Relaxed structures: WPd3

In WPd3 at 5 GPa, every Pd atom was replaced by Ni, Rh or Pt. Each began in the structure of WPd3, and the atoms and the lattice relaxed at 5 GPa within its symmetry.

WPd3 (I4/mmm), at 5 GPa, relaxed in optB86b-vdW (VASP):
{"group": "I4/mmm", "cell": {"a": 3.826, "c": 7.915}, "sites": [["Pd", "2b", 0, 0, 0.5], ["Pd", "4d", 0, 0.5, 0.25], ["W", "2a", 0, 0, 0]]}

WPd3 (I4/mmm), at 5 GPa, relaxed in SG4 (VASP):
{"group": "I4/mmm", "cell": {"a": 3.809, "c": 7.862}, "sites": [["Pd", "2b", 0, 0, 0.5], ["Pd", "4d", 0, 0.5, 0.25], ["W", "2a", 0, 0, 0]]}

WPd3 (I4/mmm), at 5 GPa, relaxed in WC (SIESTA):
{"group": "I4/mmm", "cell": {"a": 3.815, "c": 7.887}, "sites": [["Pd", "2b", 0, 0, 0.5], ["Pd", "4d", 0, 0.5, 0.25], ["W", "2a", 0, 0, 0]]}

WNi3 (I4/mmm), at 5 GPa, relaxed in r2SCAN (our DFT code):
{"group": "I4/mmm", "cell": {"a": 3.53, "c": 7.311}, "sites": [["Ni", "2b", 0, 0, 0.5], ["Ni", "4d", 0, 0.5, 0.25], ["W", "2a", 0, 0, 0]]}

WNi3 (I4/mmm), at 5 GPa, relaxed in PBEsol (our DFT code):
{"group": "I4/mmm", "cell": {"a": 3.524, "c": 7.282}, "sites": [["Ni", "2b", 0, 0, 0.5], ["Ni", "4d", 0, 0.5, 0.25], ["W", "2a", 0, 0, 0]]}

WNi3 (I4/mmm), at 5 GPa, relaxed in optB86b-vdW (VASP):
{"group": "I4/mmm", "cell": {"a": 3.539, "c": 7.327}, "sites": [["Ni", "2b", 0, 0, 0.5], ["Ni", "4d", 0, 0.5, 0.25], ["W", "2a", 0, 0, 0]]}

WNi3 (I4/mmm), at 5 GPa, relaxed in HSE06 (our DFT code):
{"group": "I4/mmm", "cell": {"a": 3.512, "c": 7.325}, "sites": [["Ni", "2b", 0, 0, 0.5], ["Ni", "4d", 0, 0.5, 0.25], ["W", "2a", 0, 0, 0]]}

WNi3 (I4/mmm), at 5 GPa, relaxed in WC (SIESTA):
{"group": "I4/mmm", "cell": {"a": 3.532, "c": 7.301}, "sites": [["Ni", "2b", 0, 0, 0.5], ["Ni", "4d", 0, 0.5, 0.25], ["W", "2a", 0, 0, 0]]}

WRh3 (I4/mmm), at 5 GPa, relaxed in r2SCAN (our DFT code):
{"group": "I4/mmm", "cell": {"a": 3.826, "c": 7.595}, "sites": [["Rh", "2b", 0, 0, 0.5], ["Rh", "4d", 0, 0.5, 0.25], ["W", "2a", 0, 0, 0]]}

WRh3 (I4/mmm), at 5 GPa, relaxed in PBEsol (our DFT code):
{"group": "I4/mmm", "cell": {"a": 3.809, "c": 7.566}, "sites": [["Rh", "2b", 0, 0, 0.5], ["Rh", "4d", 0, 0.5, 0.25], ["W", "2a", 0, 0, 0]]}

WRh3 (I4/mmm), at 5 GPa, relaxed in optB86b-vdW (VASP):
{"group": "I4/mmm", "cell": {"a": 3.827, "c": 7.596}, "sites": [["Rh", "2b", 0, 0, 0.5], ["Rh", "4d", 0, 0.5, 0.25], ["W", "2a", 0, 0, 0]]}

WRh3 (I4/mmm), at 5 GPa, relaxed in HSE06 (our DFT code):
{"group": "I4/mmm", "cell": {"a": 3.807, "c": 7.561}, "sites": [["Rh", "2b", 0, 0, 0.5], ["Rh", "4d", 0, 0.5, 0.25], ["W", "2a", 0, 0, 0]]}

WRh3 (I4/mmm), at 5 GPa, relaxed in WC (SIESTA):
{"group": "I4/mmm", "cell": {"a": 3.824, "c": 7.594}, "sites": [["Rh", "2b", 0, 0, 0.5], ["Rh", "4d", 0, 0.5, 0.25], ["W", "2a", 0, 0, 0]]}

WPt3 (I4/mmm), at 5 GPa, relaxed in r2SCAN (our DFT code):
{"group": "I4/mmm", "cell": {"a": 3.869, "c": 7.995}, "sites": [["Pt", "2b", 0, 0, 0.5], ["Pt", "4d", 0, 0.5, 0.25], ["W", "2a", 0, 0, 0]]}

WPt3 (I4/mmm), at 5 GPa, relaxed in PBEsol (our DFT code):
{"group": "I4/mmm", "cell": {"a": 3.855, "c": 7.946}, "sites": [["Pt", "2b", 0, 0, 0.5], ["Pt", "4d", 0, 0.5, 0.25], ["W", "2a", 0, 0, 0]]}

WPt3 (I4/mmm), at 5 GPa, relaxed in optB86b-vdW (VASP):
{"group": "I4/mmm", "cell": {"a": 3.876, "c": 7.998}, "sites": [["Pt", "2b", 0, 0, 0.5], ["Pt", "4d", 0, 0.5, 0.25], ["W", "2a", 0, 0, 0]]}

WPt3 (I4/mmm), at 5 GPa, relaxed in SG4 (VASP):
{"group": "I4/mmm", "cell": {"a": 3.855, "c": 7.936}, "sites": [["Pt", "2b", 0, 0, 0.5], ["Pt", "4d", 0, 0.5, 0.25], ["W", "2a", 0, 0, 0]]}

WPt3 (I4/mmm), at 5 GPa, relaxed in HSE06 (our DFT code):
{"group": "I4/mmm", "cell": {"a": 3.859, "c": 7.958}, "sites": [["Pt", "2b", 0, 0, 0.5], ["Pt", "4d", 0, 0.5, 0.25], ["W", "2a", 0, 0, 0]]}

WPt3 (I4/mmm), at 5 GPa, relaxed in WC (SIESTA):
{"group": "I4/mmm", "cell": {"a": 3.867, "c": 7.964}, "sites": [["Pt", "2b", 0, 0, 0.5], ["Pt", "4d", 0, 0.5, 0.25], ["W", "2a", 0, 0, 0]]}
